Ti2PdNiGa4 (Amm2)

Ti2PdNiGa4 was built from Sc2PdAuGa4 (Amm2) by replacing Sc by Ti, then replacing Au by Ni.

How was it computed?
The geometry is from r2SCAN (VASP, 500 eV cutoff) under symmetry constraints.

Computing times, on virtual CPUs of a shared Intel Xeon server
Method | k-points | One run
r2SCAN (VASP) | 6×11×11 | 4.6 min on 16 CPUs
MGGAC (VASP) | 6×11×11 | 5.1 min on 12 CPUs
One run is the wall time to compute the 8-atom cell from scratch, at fixed geometry with those k-points, plus any analysis of its bands, orbitals and charges, which differs between methods.

The properties listed below are for a state with no moment on Ni. The density of states is a broadened average over interpolated bands, and can be 20% or more from the value at the Fermi level itself.

Where are the atoms?
The crystal is orthorhombic (Amm2). Its primitive cell in extended XYZ format, in Å:
8
Lattice="6.1886 0 0 0 2.0188 4.7731 0 -2.0188 4.7731" pbc="T T T"
Ti 0 0 0.022
Ti 3.094 0 1.463
Ga 1.336 0 6.775
Ga 4.853 0 6.775
Ga 1.863 0 4.322
Ga 4.326 0 4.322
Pd 0 0 2.703
Ni 3.094 0 8.404

What does the calculation predict?
Method | Formation energy (eV/atom) | Volume per atom (Å³) | Density of states at E_F (states/eV per atom)
r2SCAN | −0.505 | 14.91 | 0.61

It has no band gap in r2SCAN, and the states at the Fermi level are mainly Ti d. The machine-learned potential MACE-MPA-0 has no result, as it relaxes the parent to another structure.